Relaxed structures: Pu2O2S

In Pu2O2S, every S atom was replaced by Se or Te. Each began in the structure of Pu2O2S, and the atoms and the lattice relaxed within its symmetry.

Pu2O2Se (P-3m1), spin-polarized, relaxed in r2SCAN (VASP):
{"group": "P-3m1", "cell": {"a": 3.953, "c": 6.917}, "sites": [["O", "2d", "1/3", "2/3", 0.6235], ["Pu", "2d", "1/3", "2/3", 0.2865], ["Se", "1a", 0, 0, 0]]}

Pu2O2Te (P-3m1), spin-polarized, relaxed in r2SCAN (VASP):
{"group": "P-3m1", "cell": {"a": 4.01, "c": 7.347}, "sites": [["O", "2d", "1/3", "2/3", 0.617], ["Pu", "2d", "1/3", "2/3", 0.3021], ["Te", "1a", 0, 0, 0]]}
